Relaxed structures: CuAlSSe

The amount of Cl in strained CuAlSSe was varied, by putting it in place of one S atom in cells of 36 and 16 atoms. In each cell the atoms and the lattice normal to the strained plane relaxed.

Cl substituting for S in CuAlSSe (Cm), under -2.25% of biaxial strain in the (11-20) plane (on the ordered crystal's own axes), 11.1% Cl, relaxed in PBE:
36
Lattice="5.5667 3.1033 6.0468 5.5667 3.1033 -6.0468 -8.8159 6.2053 0" pbc="T T T"
S 0.173 6.91 -4.053
Se 4.453 3.87 -4.025
Al -1.943 6.305 -4.031
Cu 0.033 9.022 -3.515
S 1.241 3.874 -2.054
Al -0.863 3.241 -2.019
Cu 0.797 6.111 -2.006
Cu 7.503 6.185 -1.992
Se -3.273 6.951 -2.026
Se 3.361 6.952 -2.012
Al -3.046 9.417 -2.007
S -0.972 10.151 -1.94
Al 0.108 0.079 0
Cu 1.93 3.427 0
Se -2.192 3.858 0
Se 4.432 3.854 0
Al -1.935 6.318 0
Al 4.7 6.326 0
Cl -6.631 6.926 0
S 0.161 6.974 0
S 6.794 6.986 0
Cu -0.348 9.175 0
Cu 6.458 9.222 0
Se 2.294 10.05 0
S -0.972 10.151 1.94
Al -0.863 3.241 2.019
Cu 0.797 6.111 2.006
Cu 7.503 6.185 1.992
Se -3.273 6.951 2.026
Se 3.361 6.952 2.012
Al -3.046 9.417 2.007
S 1.241 3.874 2.054
Cu 0.033 9.022 3.515
Se 4.453 3.87 4.025
Al -1.943 6.305 4.031
S 0.173 6.91 4.053

Cl substituting for S in CuAlSSe (Cm), under -2.25% of biaxial strain in the (11-20) plane (on the ordered crystal's own axes), 25% Cl, relaxed in PBE:
16
Lattice="4.4837 6.2062 0 -2.1661 6.2057 4.1633 2.1661 -6.2057 4.1633" pbc="T T T"
Al -0.901 3.22 2.084
S 1.246 3.778 2.142
Se 3.335 6.948 2.089
Cu 3.323 -0.372 2.79
Cu 4.078 -2.629 4.163
Al 6.619 0.041 4.163
Al 0.145 0.156 4.163
S 2.217 0.934 4.163
Cu 2.117 3.209 4.163
Se 4.526 3.887 4.163
Cl -0.136 6.907 4.163
Se 2.298 9.997 4.163
Cu 3.323 -0.372 5.536
Al -0.901 3.22 6.243
S 1.246 3.778 6.185
Se 3.335 6.948 6.237
